Relaxed structures: La2MgSnO6

In La2MgSnO6, every La atom was replaced by Y, Pr, Lu or Bi. Each began in the structure of La2MgSnO6, and the atoms and the lattice relaxed within its symmetry.

Y2MgSnO6 (P4/mmm), held on the lattice of La2MgSnO6, relaxed in PBEsol (VASP):
{"group": "P4/mmm", "cell": {"a": 3.971, "c": 8.015}, "sites": [["Mg", "1b", 0, 0, 0.5], ["O", "2e", 0, 0.5, 0.5], ["O", "2f", 0, 0.5, 0], ["O", "2g", 0, 0, 0.2528], ["Sn", "1a", 0, 0, 0], ["Y", "2h", 0.5, 0.5, 0.2922]]}
